Crystal record: HfTi3Ge4Si4 (C2)

This crystal was modelled from ZrTi3Ge4Si4 (C2; itself made from TiSi2 by substitution) by replacing Zr by Hf.

How was it computed?
We optimised the atoms and lattice with plane-wave r2SCAN in VASP, keeping the symmetry. For comparison we relaxed it with PBEsol (VASP) and the machine-learned potential PET-OMat-S.

Computing times, on virtual CPUs of a shared server
Method | k-points | One run
r2SCAN (VASP) | 7×7×4 | not given
r2SCAN (GPAW) | 7×7×4 | 4.5 min on 8 CPUs
PBEsol (VASP) | 7×7×4 | not given
PET-OMat-S | n/a | under 1 s on 1 CPU
One run is the wall time to compute the 12-atom cell from scratch, at fixed geometry with those k-points, plus any analysis of its bands, orbitals and charges, which differs between methods.

The density of states is a broadened average over interpolated bands, and can be 20% or more from the value at the Fermi level itself.

What does the calculation predict?
Method | Formation energy (eV/atom) | Volume per atom (Å³) | Bulk modulus (GPa) | Density of states within 0.4 eV of E_F (states/eV per atom)
r2SCAN | −0.430 | 15.40 | n/a | 0.33
PBEsol | −0.563 | 15.14 | n/a | 0.35
PET-OMat-S | −0.453 | 15.69 | 121 | n/a

It has no band gap in r2SCAN, and the states at the Fermi level are mainly Ti d.

What is known of its stability?
At 0 K, PET-OMat-S finds no imaginary vibration in a supercell of 48 atoms.

Where are the atoms?
Monoclinic, C2 (No. 5), with a = 8.508 Å, b = 4.974 Å, c = 8.736 Å, β = 90.1°
Si 4c (0.411, 0.238, 0.250), 4c (0.337, 0.005, 0.497)
Ti 4c (0.251, 0.251, 0.747), 2a (0, 0.504, 0)
Ge 4c (0.087, 0.260, 0.248), 4c (0.336, 0.494, 0.004)
Hf 2b (0, 0.999, 1/2)